Relaxed structures: La2ScInO6

Films of La2ScInO6 with (010) faces were cut to different thicknesses. Each has the bulk's composition, and bare surfaces. Indices refer to the conventional cell of the ordered crystal (P21/c). The in-plane lattice was held at the bulk's, and all atoms relaxed.

The (010) surface of La2ScInO6 (P21/c), 5.9 Å film, relaxed in PBEsol:
20
Lattice="5.6681 -0.0004 0 -0.0035 8.1283 0 0 0 18.3387" pbc="T T F"
O 1.045 4.188 6.809
O 0.966 7.964 6.79
La 0.188 2.056 7.296
O 3.427 6.062 7.567
La 0.063 6.054 7.84
Sc 2.711 4.159 7.913
In 2.723 8.031 7.888
O 2.345 2.073 8.045
O 4.588 3.617 8.594
O 4.598 0.5 8.726
O 1.762 4.564 9.613
O 1.752 7.682 9.745
O 5.177 6.137 10.294
Sc 5.547 0.095 10.426
La 2.899 1.99 10.499
In 5.558 3.966 10.451
O 0.595 1.998 10.772
La 3.02 6.12 11.042
O 3.881 0.124 11.53
O 3.801 3.9 11.549

The (010) surface of La2ScInO6 (P21/c), 8.8 Å film, relaxed in PBEsol:
30
Lattice="5.6681 -0.0004 0 -0.0035 8.1283 0 0 0 21.2655" pbc="T T F"
O 0.872 7.973 6.815
O 0.917 4.194 6.889
O 3.437 6.046 7.42
La 0.13 2.038 7.504
In 2.737 8.007 7.74
O 2.456 2.067 7.813
Sc 2.703 4.173 7.783
La 0.03 6.094 7.931
O 4.491 3.612 8.831
O 4.526 0.432 8.854
O 1.784 4.524 9.502
O 1.702 7.697 9.573
La 2.953 2.009 10.251
O 5.068 6.131 10.501
Sc 0 0 10.633
In -0.002 4.064 10.633
O 0.596 1.997 10.765
La 2.712 6.119 11.015
O 3.962 0.431 11.693
O 3.881 3.604 11.764
O 1.174 4.516 12.435
O 1.138 7.696 12.412
La 5.634 2.034 13.334
In 2.927 0.121 13.525
Sc 2.962 3.955 13.482
O 3.209 6.061 13.453
O 2.228 2.082 13.845
La 5.535 6.09 13.762
O 4.748 3.934 14.376
O 4.793 0.155 14.451

The (010) surface of La2ScInO6 (P21/c), 11.7 Å film, relaxed in PBEsol:
40
Lattice="5.6681 -0.0004 0 -0.0035 8.1283 0 0 0 24.1922" pbc="T T F"
O 0.889 7.988 6.814
O 0.931 4.19 6.893
O 3.438 6.051 7.398
La 0.146 2.04 7.517
O 2.46 2.072 7.846
Sc 2.714 4.175 7.796
In 2.749 8.014 7.756
La 0.036 6.1 7.885
O 4.496 3.606 8.827
O 4.53 0.449 8.864
O 1.82 4.524 9.527
O 1.74 7.69 9.593
La 2.979 2.022 10.289
O 5.052 6.139 10.354
In 5.662 4.097 10.597
Sc 0.004 8.098 10.608
O 0.6 2 10.723
La 2.777 6.118 11.025
O 4.005 0.441 11.781
O 3.946 3.593 11.832
O 1.169 4.505 12.411
O 1.11 7.658 12.361
La 5.613 2.054 13.167
O 3.433 6.064 13.469
In 2.83 0.033 13.596
Sc 2.84 4.034 13.584
O 2.22 2.075 13.838
La 0.143 6.086 13.903
O 4.575 3.626 14.599
O 4.656 0.46 14.665
O 1.694 4.513 15.328
O 1.66 7.67 15.366
La 2.871 2.036 16.307
O 5.293 6.136 16.347
Sc 5.55 0.111 16.396
In 5.584 3.95 16.436
La 2.978 6.104 16.675
O 0.606 1.987 16.794
O 3.767 0.125 17.299
O 3.725 3.924 17.378
